Relaxed structures: Ba2I3Br

In Ba2I3Br, every Ba atom was replaced by Ca or Pb. Each began in the structure of Ba2I3Br, and the atoms and the lattice relaxed within its symmetry.

Ba2I3Br (P-3m1), unstable to distortion according to a learned potential, relaxed in LDA (GPAW):
{"group": "P-3m1", "cell": {"a": 5.796, "c": 7.399}, "sites": [["Ba", "2d", "1/3", "2/3", 0.2567], ["Br", "1b", 0, 0, 0.5], ["I", "1a", 0, 0, 0], ["I", "2d", "1/3", "2/3", 0.7332]]}

Ba2I3Br (P-3m1), unstable to distortion according to a learned potential, relaxed in r2SCAN-L (VASP):
{"group": "P-3m1", "cell": {"a": 5.913, "c": 7.845}, "sites": [["Ba", "2d", "1/3", "2/3", 0.2658], ["Br", "1b", 0, 0, 0.5], ["I", "1a", 0, 0, 0], ["I", "2d", "1/3", "2/3", 0.7242]]}

Ba2I3Br (P-3m1), unstable to distortion according to a learned potential, relaxed in optB88-vdW (SIESTA):
{"group": "P-3m1", "cell": {"a": 5.945, "c": 7.742}, "sites": [["Ba", "2d", "1/3", "2/3", 0.2615], ["Br", "1b", 0, 0, 0.5], ["I", "1a", 0, 0, 0], ["I", "2d", "1/3", "2/3", 0.7308]]}

Ca2I3Br (P-3m1), unstable to distortion according to a learned potential, relaxed in PBEsol (ABINIT):
{"group": "P-3m1", "cell": {"a": 5.409, "c": 7.963}, "sites": [["Br", "1b", 0, 0, 0.5], ["Ca", "2d", "1/3", "2/3", 0.3061], ["I", "1a", 0, 0, 0], ["I", "2d", "1/3", "2/3", 0.7065]]}

Ca2I3Br (P-3m1), unstable to distortion according to a learned potential, relaxed in r2SCAN (VASP):
{"group": "P-3m1", "cell": {"a": 5.493, "c": 8.256}, "sites": [["Br", "1b", 0, 0, 0.5], ["Ca", "2d", "1/3", "2/3", 0.3094], ["I", "1a", 0, 0, 0], ["I", "2d", "1/3", "2/3", 0.7031]]}

Ca2I3Br (P-3m1), unstable to distortion according to a learned potential, relaxed in LDA (GPAW):
{"group": "P-3m1", "cell": {"a": 5.346, "c": 7.793}, "sites": [["Br", "1b", 0, 0, 0.5], ["Ca", "2d", "1/3", "2/3", 0.3032], ["I", "1a", 0, 0, 0], ["I", "2d", "1/3", "2/3", 0.7079]]}

Ca2I3Br (P-3m1), unstable to distortion according to a learned potential, relaxed in r2SCAN-L (VASP):
{"group": "P-3m1", "cell": {"a": 5.462, "c": 8.199}, "sites": [["Br", "1b", 0, 0, 0.5], ["Ca", "2d", "1/3", "2/3", 0.3099], ["I", "1a", 0, 0, 0], ["I", "2d", "1/3", "2/3", 0.704]]}

Ca2I3Br (P-3m1), unstable to distortion according to a learned potential, relaxed in optB88-vdW (SIESTA):
{"group": "P-3m1", "cell": {"a": 5.496, "c": 8.065}, "sites": [["Br", "1b", 0, 0, 0.5], ["Ca", "2d", "1/3", "2/3", 0.3027], ["I", "1a", 0, 0, 0], ["I", "2d", "1/3", "2/3", 0.7071]]}

Pb2I3Br (P-3m1), unstable to distortion according to a learned potential, relaxed in PBEsol (ABINIT):
{"group": "P-3m1", "cell": {"a": 5.559, "c": 7.642}, "sites": [["Br", "1b", 0, 0, 0.5], ["I", "1a", 0, 0, 0], ["I", "2d", "1/3", "2/3", 0.6943], ["Pb", "2d", "1/3", "2/3", 0.2822]]}

Pb2I3Br (P-3m1), unstable to distortion according to a learned potential, relaxed in r2SCAN (VASP):
{"group": "P-3m1", "cell": {"a": 5.66, "c": 7.944}, "sites": [["Br", "1b", 0, 0, 0.5], ["I", "1a", 0, 0, 0], ["I", "2d", "1/3", "2/3", 0.6927], ["Pb", "2d", "1/3", "2/3", 0.2936]]}

Pb2I3Br (P-3m1), unstable to distortion according to a learned potential, relaxed in LDA (GPAW):
{"group": "P-3m1", "cell": {"a": 5.492, "c": 7.451}, "sites": [["Br", "1b", 0, 0, 0.5], ["I", "1a", 0, 0, 0], ["I", "2d", "1/3", "2/3", 0.6942], ["Pb", "2d", "1/3", "2/3", 0.2749]]}

Pb2I3Br (P-3m1), unstable to distortion according to a learned potential, relaxed in r2SCAN-L (VASP):
{"group": "P-3m1", "cell": {"a": 5.66, "c": 7.896}, "sites": [["Br", "1b", 0, 0, 0.5], ["I", "1a", 0, 0, 0], ["I", "2d", "1/3", "2/3", 0.6943], ["Pb", "2d", "1/3", "2/3", 0.2914]]}

Pb2I3Br (P-3m1), unstable to distortion according to a learned potential, relaxed in optB88-vdW (SIESTA):
{"group": "P-3m1", "cell": {"a": 5.695, "c": 7.81}, "sites": [["Br", "1b", 0, 0, 0.5], ["I", "1a", 0, 0, 0], ["I", "2d", "1/3", "2/3", 0.6975], ["Pb", "2d", "1/3", "2/3", 0.2804]]}

Pb2I3Br (P-3m1), held on the lattice of Ba2I3Br, relaxed in HSE06 (VASP):
{"group": "P-3m1", "cell": {"a": 5.904, "c": 8.096}, "sites": [["Br", "1b", 0, 0, 0.5], ["I", "1a", 0, 0, 0], ["I", "2d", "1/3", "2/3", 0.6877], ["Pb", "2d", "1/3", "2/3", 0.307]]}

Pb2I3Br (P-3m1), held on the lattice of Ba2I3Br, relaxed in PBEsol (ABINIT):
{"group": "P-3m1", "cell": {"a": 5.859, "c": 7.593}, "sites": [["Br", "1b", 0, 0, 0.5], ["I", "1a", 0, 0, 0], ["I", "2d", "1/3", "2/3", 0.6982], ["Pb", "2d", "1/3", "2/3", 0.2926]]}

Pb2I3Br (P-3m1), held on the lattice of Ba2I3Br, relaxed in r2SCAN (VASP):
{"group": "P-3m1", "cell": {"a": 5.936, "c": 7.912}, "sites": [["Br", "1b", 0, 0, 0.5], ["I", "1a", 0, 0, 0], ["I", "2d", "1/3", "2/3", 0.692], ["Pb", "2d", "1/3", "2/3", 0.3011]]}

Pb2I3Br (P-3m1), held on the lattice of Ba2I3Br, relaxed in LDA (GPAW):
{"group": "P-3m1", "cell": {"a": 5.796, "c": 7.399}, "sites": [["Br", "1b", 0, 0, 0.5], ["I", "1a", 0, 0, 0], ["I", "2d", "1/3", "2/3", 0.6999], ["Pb", "2d", "1/3", "2/3", 0.2862]]}

Pb2I3Br (P-3m1), held on the lattice of Ba2I3Br, relaxed in r2SCAN-L (VASP):
{"group": "P-3m1", "cell": {"a": 5.913, "c": 7.846}, "sites": [["Br", "1b", 0, 0, 0.5], ["I", "1a", 0, 0, 0], ["I", "2d", "1/3", "2/3", 0.6942], ["Pb", "2d", "1/3", "2/3", 0.298]]}

Pb2I3Br (P-3m1), held on the lattice of Ba2I3Br, relaxed in optB88-vdW (SIESTA):
{"group": "P-3m1", "cell": {"a": 5.945, "c": 7.743}, "sites": [["Br", "1b", 0, 0, 0.5], ["I", "1a", 0, 0, 0], ["I", "2d", "1/3", "2/3", 0.7002], ["Pb", "2d", "1/3", "2/3", 0.2874]]}
